Relaxed structures: KNbO2S

In KNbO2S, one K atom in 6 was replaced by Cs or Ba. All runs used one cell of 30 atoms, in which the atoms and the lattice relaxed.

Cs substituting for K in KNbO2S (P4mm), 1 in 6, relaxed in PBE (Quantum ESPRESSO):
30
Lattice="3.8524 3.8501 -6.572 -3.8524 -3.8501 -6.572 -7.7012 3.8465 0" pbc="T T T"
Nb 0.012 0.012 -12.929
S -3.969 0.103 -10.748
S -3.85 3.832 -10.681
S -7.593 3.951 -10.696
Cs -1.926 -1.925 -9.207
K -5.793 1.934 -8.963
K -1.926 1.92 -9.008
K 1.926 1.925 -8.925
O -1.924 3.848 -6.969
O -3.866 -1.918 -6.853
O -5.777 -0.002 -6.869
O -7.688 1.914 -6.853
O -3.85 1.912 -6.927
O 0.003 1.919 -6.876
O -5.773 3.844 -6.88
O 1.924 3.853 -6.88
O -3.852 5.777 -6.876
O -9.63 -0.012 -6.846
O -1.924 0.009 -6.846
Nb -7.697 -0.011 -6.354
Nb -3.856 0.008 -6.354
Nb -0.012 -0.012 -6.357
Nb -3.839 3.84 -6.408
Nb -0.009 3.857 -6.408
S -3.732 3.743 -4.176
S -0.108 -0.105 -4.124
S -3.852 0.014 -4.109
K -5.776 1.927 -2.436
K -1.908 1.913 -2.391
O -3.851 1.934 -0.355

Ba substituting for K in KNbO2S (P4mm), 1 in 6, relaxed in PBE (Quantum ESPRESSO):
30
Lattice="3.8668 3.8665 -6.3205 -3.8668 -3.8665 -6.3205 -7.7361 3.8689 0" pbc="T T T"
Nb -0.011 -0.011 -12.479
S -3.885 3.888 -10.255
S -3.882 0.017 -10.171
S 0.02 0.029 -10.209
Ba -1.933 -1.933 -8.68
K -5.758 1.961 -8.663
K -1.929 1.995 -8.674
K 1.933 1.933 -8.644
O -3.855 -1.94 -6.725
O -9.675 0.01 -6.723
O -1.928 -0.007 -6.723
O -7.748 1.942 -6.725
O -5.801 0.001 -6.648
O -3.863 1.943 -6.63
O -0.001 1.935 -6.61
O -5.801 3.869 -6.601
O -1.935 3.868 -6.603
O 1.932 3.867 -6.601
O -3.868 5.8 -6.61
Nb -7.729 -0.01 -6.178
Nb -3.874 0.012 -6.178
Nb 0.011 0.011 -6.159
Nb -3.862 3.866 -6.12
Nb -0.008 3.87 -6.12
S -3.851 -0.019 -3.934
S -7.756 3.84 -3.889
S -3.854 3.851 -3.85
K -5.808 1.874 -2.353
K -1.979 1.908 -2.343
O -3.873 1.926 -0.309
